Orthorhombic In7P6As from first principles

The starting structure is that of InP (F-43m), with 1/7 of the P replaced by As in one ordered arrangement.

Structure relaxed by PBE in the program Quantum ESPRESSO. Relaxed separately: the machine-learned potential PET-OMat-S.

Computing times, on virtual CPUs of a shared server
Method | k-points | One run
PBE (Quantum ESPRESSO) | 6×6×6 | 3.8 min on 16 CPUs
PET-OMat-S | n/a | under 1 s on 1 CPU
One run is the wall time to compute the 14-atom cell from scratch, at fixed geometry with those k-points, plus any analysis of its bands, orbitals and charges, which differs between methods.

The formation energy's elemental references include orthorhombic P.

Property | PBE | PET-OMat-S
Band gap (eV) | 0.22 | n/a
Formation energy (eV/atom) | −0.240 | −0.230
Volume per atom (Å³) | 26.82 | 26.88
Bulk modulus (GPa) | n/a | 56

The PBE gap is so narrow that the bands may be crossed or inverted.

The measured band gap is 1.303 eV at 4 K (Merritt et al., 2014; on samples of about this composition whose sites are disordered), while PBE gives 0.22 eV.

At 0 K, PET-OMat-S finds no imaginary vibration in a supercell of 56 atoms.

The crystal is orthorhombic (Imm2). Its primitive cell in extended XYZ format, in Å:
14
Lattice="0 0 -4.2353 5.9817 0 0 2.9909 -14.8184 2.1177" pbc="T T T"
P 7.476 -10.542 -2.118
P 4.483 -12.66 0
P 1.492 -2.158 -2.118
P 4.485 -4.276 0
P 1.498 -6.35 -2.118
P 4.489 -8.468 0
As 4.49 0 0
In 5.996 -10.568 0
In 3.007 -12.626 -2.118
In 2.907 0 -2.118
In 5.998 -2.192 0
In 3.005 -4.25 -2.118
In 5.994 -6.371 0
In 3.003 -8.447 -2.118